Relaxed structures: LaSH

In LaSH, every La atom was replaced by Nd, Lu or Bi. Each began in the structure of LaSH, and the atoms and the lattice relaxed within its symmetry.

LaSH (P4/nmm), relaxed in PBE (our DFT code):
{"group": "P4/nmm", "origin": 2, "cell": {"a": 4.072, "c": 6.582}, "sites": [["H", "2a", 0.25, 0.75, 0], ["La", "2c", 0.25, 0.25, 0.7808], ["S", "2c", 0.25, 0.25, 0.3297]]}

LaSH (P4/nmm), relaxed in PBE+D3 (VASP):
{"group": "P4/nmm", "origin": 2, "cell": {"a": 4.037, "c": 6.516}, "sites": [["H", "2a", 0.25, 0.75, 0], ["La", "2c", 0.25, 0.25, 0.7821], ["S", "2c", 0.25, 0.25, 0.3291]]}

LaSH (P4/nmm), relaxed in r2SCAN+rVV10 (VASP):
{"group": "P4/nmm", "origin": 2, "cell": {"a": 4.059, "c": 6.557}, "sites": [["H", "2a", 0.25, 0.75, 0], ["La", "2c", 0.25, 0.25, 0.7812], ["S", "2c", 0.25, 0.25, 0.3307]]}

NdSH (P4/nmm), spin-polarized, relaxed in PBE (our DFT code):
{"group": "P4/nmm", "origin": 2, "cell": {"a": 3.967, "c": 6.313}, "sites": [["H", "2a", 0.25, 0.75, 0], ["Nd", "2c", 0.25, 0.25, 0.7874], ["S", "2c", 0.25, 0.25, 0.3257]]}

LuSH (P4/nmm), relaxed in PBE (our DFT code):
{"group": "P4/nmm", "origin": 2, "cell": {"a": 3.647, "c": 6.524}, "sites": [["H", "2a", 0.25, 0.75, 0], ["Lu", "2c", 0.25, 0.25, 0.7867], ["S", "2c", 0.25, 0.25, 0.3474]]}

LuSH (P4/nmm), relaxed in r2SCAN+rVV10 (VASP):
{"group": "P4/nmm", "origin": 2, "cell": {"a": 3.636, "c": 6.468}, "sites": [["H", "2a", 0.25, 0.75, 0], ["Lu", "2c", 0.25, 0.25, 0.7861], ["S", "2c", 0.25, 0.25, 0.3467]]}

BiSH (P4/nmm), unstable to distortion according to a learned potential, relaxed in PBE (our DFT code):
{"group": "P4/nmm", "origin": 2, "cell": {"a": 3.893, "c": 6.799}, "sites": [["Bi", "2c", 0.25, 0.25, 0.7826], ["H", "2a", 0.25, 0.75, 0], ["S", "2c", 0.25, 0.25, 0.352]]}

BiSH (P4/nmm), unstable to distortion according to a learned potential, relaxed in revPBE (GPAW):
{"group": "P4/nmm", "origin": 2, "cell": {"a": 3.909, "c": 6.837}, "sites": [["Bi", "2c", 0.25, 0.25, 0.7823], ["H", "2a", 0.25, 0.75, 0], ["S", "2c", 0.25, 0.25, 0.3519]]}

BiSH (P4/nmm), unstable to distortion according to a learned potential, relaxed in PBE+D3 (VASP):
{"group": "P4/nmm", "origin": 2, "cell": {"a": 3.87, "c": 6.756}, "sites": [["Bi", "2c", 0.25, 0.25, 0.7817], ["H", "2a", 0.25, 0.75, 0], ["S", "2c", 0.25, 0.25, 0.3517]]}

LuSH (P4/nmm), held on the lattice of LaSH, relaxed in PBE (our DFT code):
{"group": "P4/nmm", "origin": 2, "cell": {"a": 4.072, "c": 6.582}, "sites": [["H", "2a", 0.25, 0.75, 0], ["Lu", "2c", 0.25, 0.25, 0.7723], ["S", "2c", 0.25, 0.25, 0.3483]]}
